Computed properties of LiIn4F5 (I4/m)

This crystal was modelled from LiTl4F5 (I4/m) by replacing Tl by In.

The geometry is from r2SCAN (our DFT code, 500 eV cutoff) under symmetry constraints. Single-point runs followed with the hybrid HSE06 (our DFT code). Values from PBEsol (our DFT code) follow a separate relaxation.

Computing times, on virtual CPUs of a shared Intel Xeon server
Method | k-points | One run
r2SCAN (our DFT code) | 7×7×7 | 3.6 min on 1 CPU
PBEsol (our DFT code) | 7×7×7 | 2.2 min on 1 CPU
r2SCAN+rVV10 (our DFT code) | 7×7×7 | 2.2 min on 1 CPU
SCAN+rVV10 (VASP) | 7×7×7 | not given
HSE06 (our DFT code) | 4×4×4 | 1.9 min on 2 CPUs
r2SCANh+SOC (our DFT code) | 4×4×4 | 7.6 min on 6 CPUs
One run is the wall time to compute the 10-atom cell from scratch, at fixed geometry with those k-points, plus any analysis of its bands, orbitals and charges, which differs between methods.

A machine-learned potential finds that this structure, once disturbed, distorts and gains at least 8 meV per atom.

The crystal is tetragonal (I4/m). Its primitive cell in JSON:
{"lattice_angstrom": [[-4.5818, 4.5818, 1.9872], [4.5818, -4.5818, 1.9872], [4.5818, 4.5818, -1.9872]], "species": ["Li", "F", "F", "F", "F", "F", "In", "In", "In", "In"], "fractional": [[0.0, 0.0, 0.0], [0.5, 0.5, 0.0], [0.1677, 0.1626, 0.3303], [0.8323, 0.8374, 0.6697], [0.8374, 0.1677, 0.0051], [0.1626, 0.8323, 0.9949], [0.2097, 0.4241, 0.6338], [0.7903, 0.5759, 0.3662], [0.5759, 0.2097, 0.7857], [0.4241, 0.7903, 0.2143]]}

At 0 K, r2SCAN finds a vibration that is very soft or unstable, though PBEsol finds no imaginary vibration at the zone centre.

Method | Band gap (eV) | Formation energy (eV/atom) | Volume per atom (Å³) | Bulk modulus (GPa)
r2SCAN | 0.98 | −2.063 | 16.69 | n/a
HSE06 | 1.23 | n/a | n/a | n/a
PBEsol | 0.61 | −1.871 | 16.29 | 34

In r2SCAN the gap is indirect; the valence edge is mainly In s; the conduction edge is mainly In p.